Magnetic moments of DyCo4Pb4Sn2 (I-42m)

The starting structure is that of CeRu4Sn6 (I-42m), with Ce replaced by Dy, Ru replaced by Co, and the Sn on one of its sites replaced by Pb.

VASP relaxed the atoms and the lattice in PBE, with PBE PAW potentials (Co, Sn_d, Dy_3, Pb_d), a 520 eV cutoff, Gaussian smearing of 0.1 eV and 5×5×5 k-points along the computed cell's own vectors. The spins are collinear and spin–orbit coupling is left out, so no moment has an orbital part. An atom's moment is the part within a sphere round it, so the atoms' moments needn't add up to the cell's. In a test, a search of spin orders like the one below ended with antiparallel spins for three in four known antiferromagnets, and with parallel ones for seven in eight ferromagnets.

Computing times, on virtual CPUs of a shared Intel Xeon server
Method | k-points | Work | Runs | Total CPU time
PBE (VASP) | 5×5×5 | 1 cell of 11 atoms, relaxed | 6 | 3.1 h
A total includes any relaxation, mostly from another method's geometry, and further runs for band edges, spin states, other properties or references, whose cells and meshes can differ.

The 4f electrons of Dy are frozen in the core, as in Dy³⁺, so no computed moment includes theirs. By Hund's rules the free ion has 10 μB, from spin and orbit together, and a crystal's field can lower that. The PBE formation energy is against the pure elements, each relaxed by the same method, and has no fitted corrections. In a test on known compounds, such values lay typically 0.05 eV per atom from measured enthalpies, and over 0.18 in one case of ten. It doesn't show whether the crystal is stable against other compounds.

The crystal is tetragonal (I-42m). Its 11-atom cell in extended XYZ format, in Å:
11
Lattice="-3.3885 3.3885 4.9253 3.3885 -3.3885 4.9253 3.3885 3.3885 -4.9253" pbc="T T T"
Co -1.202 1.202 4.283
Co 1.202 -1.202 4.283
Co 2.187 2.187 0.642
Co 1.202 1.202 5.567
Sn 0 3.389 0
Sn 3.389 0 0
Dy 0 0 0
Pb 1.179 -1.179 7.01
Pb 2.209 2.209 -2.085
Pb 1.179 1.179 2.84
Pb -1.179 1.179 7.01

Spin moments in μB, without the 4f electrons of Dy, in the same order of atoms:
PBE: 0.27 0.27 0.27 0.27 −0.01 −0.01 0.00 0.00 0.00 0.00 0.00

Property | Method and value
Net spin moment of the 11-atom cell, without the 4f electrons of Dy | PBE gives 1.02 μB
Formation energy | PBE gives −0.007 eV/atom
Volume | PBE gives 20.56 Å³ per atom

In PBE the state given has parallel spins, and no gap or one of under 0.1 eV. Its spins started with sizes of 2.5 μB on Co. The crystal was first relaxed from a start with parallel spins, and two other patterns of signs were then tried at that geometry. The first state is the one given. The nearest other had no atom with a moment of 0.1 μB or more, with a net moment of 0.00 μB for this cell, and lay 4 meV per atom of Co above it. So small a difference leaves the true order open. The relaxation kept the symmetry of the atoms and their starting spins. Any distortions of under 0.02 Å were then averaged out.